Relaxed structures: SbI3

In SbI3, every Sb atom was replaced by P, As or Bi. Each began in the structure of SbI3, and the atoms and the lattice relaxed within its symmetry.

SbI3 (R-3), relaxed in PBE+D3 (GPAW):
{"group": "R-3", "cell": {"a": 7.481, "c": 20.895}, "sites": [["I", "18f", 0.0021, 0.3391, 0.4151], ["Sb", "6c", 0, 0, 0.1674]]}

PI3 (R-3), relaxed in PBE+D3(BJ) (VASP):
{"group": "R-3", "cell": {"a": 7.0, "c": 20.435}, "sites": [["I", "18f", 0.0036, 0.6816, 0.7493], ["P", "6c", 0, 0, 0.1924]]}

PI3 (R-3), relaxed in PBE+D3 (GPAW):
{"group": "R-3", "cell": {"a": 7.173, "c": 21.594}, "sites": [["I", "18f", 0.0015, 0.3166, 0.7491], ["P", "6c", 0, 0, 0.1995]]}

AsI3 (R-3), relaxed in PBE+D3 (GPAW):
{"group": "R-3", "cell": {"a": 7.184, "c": 20.489}, "sites": [["As", "6c", 0, 0, 0.1705], ["I", "18f", 0.0031, 0.3467, 0.418]]}

BiI3 (R-3), relaxed in PBE+D3 (GPAW):
{"group": "R-3", "cell": {"a": 7.61, "c": 21.024}, "sites": [["Bi", "6c", 0, 0, 0.1666], ["I", "18f", 0.0016, 0.3366, 0.4141]]}

AsI3 (R-3), held on the lattice of SbI3, relaxed in PBE+D3(BJ) (VASP):
{"group": "R-3", "cell": {"a": 7.39, "c": 20.482}, "sites": [["As", "6c", 0, 0, 0.1743], ["I", "18f", 0.0085, 0.3586, 0.4188]]}

AsI3 (R-3), held on the lattice of SbI3, relaxed in PBE+D3 (GPAW):
{"group": "R-3", "cell": {"a": 7.481, "c": 20.894}, "sites": [["As", "6c", 0, 0, 0.1832], ["I", "18f", 0.0115, 0.6922, 0.7515]]}
